Relaxed structures: Hf7TiC4N4

In Hf7TiC4N4, one Hf atom in 14 (site 5 of 5) was replaced by Zr, Mo or W. All runs used one cell of 32 atoms, in which the atoms and the lattice relaxed.

Hf7TiC4N4 (Pmm2), relaxed in TPSS (VASP):
{"group": "Pmm2", "cell": {"a": 3.229, "b": 9.063, "c": 6.463}, "sites": [["C", "1c", 0.5, 0, 0.7463], ["C", "1d", 0.5, 0.5, 0.7532], ["C", "2g", 0, 0.2544, 0.003], ["Hf", "1a", 0, 0, 0.5033], ["Hf", "1a", 0, 0, 0.9978], ["Hf", "1b", 0, 0.5, 0.5074], ["Hf", "2h", 0.5, 0.2523, 0.7552], ["Hf", "2h", 0.5, 0.2559, 0.2434], ["N", "1c", 0.5, 0, 0.2535], ["N", "1d", 0.5, 0.5, 0.2514], ["N", "2g", 0, 0.2506, 0.496], ["Ti", "1b", 0, 0.5, 0.9919]]}

Zr substituting for Hf (site 5 of 5) in Hf7TiC4N4 (Pmm2), 1 in 14, relaxed in PBE (VASP):
32
Lattice="6.4765 0 0 -3.2383 0 -6.4842 0 9.0831 0" pbc="T T T"
C 0 2.315 -6.463
C 3.238 2.315 -6.465
C 0 6.768 -6.463
C 3.238 6.768 -6.465
N -1.638 0 -4.854
N 1.638 0 -4.854
Hf -1.619 2.331 -4.909
Hf 1.619 2.331 -4.909
Hf -1.619 6.752 -4.909
Hf 1.619 6.752 -4.909
N -1.621 4.542 -4.847
N 1.621 4.542 -4.847
N 0 2.3 -3.268
N 3.238 2.279 -3.269
N 0 6.783 -3.268
N 3.238 6.804 -3.269
Zr 0 0 -3.219
Hf 3.238 0 -3.222
Hf 0 4.542 -3.189
Hf 3.238 4.542 -3.189
C 1.63 0 -1.635
C 4.847 0 -1.635
Hf 1.619 2.293 -1.585
Hf 4.858 2.293 -1.585
C 1.621 4.542 -1.6
C 4.856 4.542 -1.6
Hf 1.619 6.791 -1.585
Hf 4.858 6.791 -1.585
Ti 0 4.542 -0.061
Ti 3.238 4.542 -0.065
Hf 0 0 -0.014
Hf 3.238 0 -0.012

Zr substituting for Hf (site 5 of 5) in Hf7TiC4N4 (Pmm2), 1 in 14, relaxed in TPSS (VASP):
32
Lattice="6.4643 0 0 -3.2321 0 -6.4683 0 9.0726 0" pbc="T T T"
C 0 2.312 -6.447
C 3.232 2.312 -6.449
C 0 6.761 -6.447
C 3.232 6.76 -6.449
Hf -1.617 2.321 -4.894
Hf 1.617 2.321 -4.894
Hf -1.617 6.751 -4.894
Hf 1.617 6.751 -4.894
N -1.634 0 -4.843
N 1.634 0 -4.843
N -1.618 4.536 -4.842
N 1.618 4.536 -4.842
N 0 2.296 -3.259
N 3.232 2.276 -3.26
N 0 6.776 -3.259
N 3.232 6.797 -3.26
Zr 0 0 -3.213
Hf 3.232 0 -3.214
Hf 0 4.536 -3.186
Hf 3.232 4.536 -3.186
C 1.627 0 -1.63
C 4.837 0 -1.63
Hf 1.616 2.288 -1.584
Hf 4.848 2.288 -1.584
C 1.618 4.536 -1.595
C 4.847 4.536 -1.595
Hf 1.616 6.784 -1.584
Hf 4.848 6.784 -1.584
Ti 0 4.536 -0.052
Ti 3.232 4.536 -0.054
Hf 0 0 -0.014
Hf 3.232 0 -0.012

Mo substituting for Hf (site 5 of 5) in Hf7TiC4N4 (Pmm2), 1 in 14, relaxed in PBE (VASP):
32
Lattice="6.4543 0 0 -3.2271 0 -6.4524 0 9.0444 0" pbc="T T T"
C 0 2.312 -6.433
C 3.227 2.299 -6.434
C 0 6.732 -6.433
C 3.227 6.745 -6.434
Hf -1.61 2.284 -4.877
Hf 1.61 2.284 -4.877
Hf -1.61 6.76 -4.877
Hf 1.61 6.76 -4.877
N -1.614 0 -4.826
N 1.614 0 -4.826
N -1.611 4.522 -4.828
N 1.611 4.522 -4.828
N 3.227 2.253 -3.257
N 3.227 6.791 -3.257
Hf 3.227 0 -3.225
N 0 2.294 -3.237
Hf 0 4.522 -3.189
Hf 3.227 4.522 -3.185
N 0 6.751 -3.237
Mo 0 0 -3.083
C 1.616 0 -1.633
C 4.838 0 -1.633
Hf 1.597 2.269 -1.599
Hf 4.857 2.269 -1.599
C 1.62 4.522 -1.586
C 4.834 4.522 -1.586
Hf 1.597 6.776 -1.599
Hf 4.857 6.776 -1.599
Ti 3.227 4.522 -0.062
Hf 0 0 -0.039
Hf 3.227 0 -0.042
Ti 0 4.522 -0.046

Mo substituting for Hf (site 5 of 5) in Hf7TiC4N4 (Pmm2), 1 in 14, relaxed in TPSS (VASP):
32
Lattice="6.4427 0 0 -3.2213 0 -6.436 0 9.0339 0" pbc="T T T"
C 0 2.309 -6.416
C 3.221 2.297 -6.417
C 0 6.725 -6.416
C 3.221 6.737 -6.417
Hf -1.607 2.276 -4.86
Hf 1.607 2.276 -4.86
Hf -1.607 6.758 -4.86
Hf 1.607 6.758 -4.86
N -1.611 0 -4.816
N 1.611 0 -4.816
N -1.608 4.517 -4.823
N 1.608 4.517 -4.823
Hf 3.221 0 -3.216
N 0 2.295 -3.23
N 3.221 2.251 -3.247
Hf 0 4.517 -3.184
Hf 3.221 4.517 -3.18
N 0 6.739 -3.23
N 3.221 6.783 -3.247
Mo 0 0 -3.09
C 1.618 0 -1.624
C 4.825 0 -1.624
Hf 1.595 2.263 -1.598
Hf 4.848 2.263 -1.598
C 1.617 4.517 -1.58
C 4.826 4.517 -1.58
Hf 1.595 6.771 -1.598
Hf 4.848 6.771 -1.598
Ti 3.221 4.517 -0.053
Hf 0 0 -0.04
Hf 3.221 0 -0.037
Ti 0 4.517 -0.039

W substituting for Hf (site 5 of 5) in Hf7TiC4N4 (Pmm2), 1 in 14, relaxed in PBE (VASP):
32
Lattice="6.4544 0 0 -3.2272 0 -6.456 0 9.0334 0" pbc="T T T"
C 0 2.309 -6.437
C 3.227 2.295 -6.437
C 0 6.725 -6.437
C 3.227 6.738 -6.437
Hf -1.612 2.29 -4.886
Hf 1.612 2.29 -4.886
Hf -1.612 6.744 -4.886
Hf 1.612 6.744 -4.886
N -1.592 0 -4.809
N 1.592 0 -4.809
N -1.61 4.517 -4.829
N 1.61 4.517 -4.829
N 3.227 2.252 -3.26
N 3.227 6.782 -3.26
Hf 3.227 0 -3.228
N 0 2.259 -3.241
Hf 0 4.517 -3.189
Hf 3.227 4.517 -3.185
N 0 6.774 -3.241
W 0 0 -3.07
C 1.603 0 -1.648
C 4.852 0 -1.648
Hf 1.6 2.272 -1.595
Hf 4.854 2.272 -1.595
C 1.619 4.517 -1.591
C 4.835 4.517 -1.591
Hf 1.6 6.762 -1.595
Hf 4.854 6.762 -1.595
Hf 3.227 0 -0.053
Ti 3.227 4.517 -0.066
Hf 0 0 -0.032
Ti 0 4.517 -0.047

W substituting for Hf (site 5 of 5) in Hf7TiC4N4 (Pmm2), 1 in 14, relaxed in TPSS (VASP):
32
Lattice="6.4418 0 0 -3.2209 0 -6.4395 0 9.0241 0" pbc="T T T"
C 0 2.306 -6.42
C 3.221 2.293 -6.421
C 0 6.718 -6.42
C 3.221 6.731 -6.421
Hf -1.608 2.281 -4.869
Hf 1.608 2.281 -4.869
Hf -1.608 6.743 -4.869
Hf 1.608 6.743 -4.869
N -1.589 0 -4.8
N 1.589 0 -4.8
N -1.607 4.512 -4.824
N 1.607 4.512 -4.824
Hf 3.221 0 -3.219
N 3.221 2.249 -3.249
N 0 2.265 -3.233
Hf 0 4.512 -3.185
Hf 3.221 4.512 -3.181
N 0 6.759 -3.233
N 3.221 6.775 -3.249
W 0 0 -3.072
C 1.604 0 -1.639
C 4.838 0 -1.639
Hf 1.597 2.267 -1.594
Hf 4.845 2.267 -1.594
C 1.616 4.512 -1.585
C 4.826 4.512 -1.585
Hf 1.597 6.758 -1.594
Hf 4.845 6.758 -1.594
Ti 3.221 4.512 -0.055
Hf 0 0 -0.032
Hf 3.221 0 -0.05
Ti 0 4.512 -0.039
